Relaxed structures: Sn

The crystal structure of Sn was changed from diamond to fcc, β-tin or hcp. The composition was held, and the atoms and the lattice relaxed within each structure's symmetry.

Sn (Fd-3m), relaxed in PBE (Quantum ESPRESSO):
{"group": "Fd-3m", "origin": 2, "cell": {"a": 6.654}, "sites": [["Sn", "8a", 0.125, 0.125, 0.125]]}

Sn (Fm-3m), relaxed in PBE (Quantum ESPRESSO):
{"group": "Fm-3m", "cell": {"a": 4.827}, "sites": [["Sn", "4a", 0, 0, 0]]}

Sn (P63/mmc), relaxed in r2SCAN (VASP):
{"group": "P6_3/mmc", "cell": {"a": 3.376, "c": 5.424}, "sites": [["Sn", "2c", "1/3", "2/3", 0.25]]}
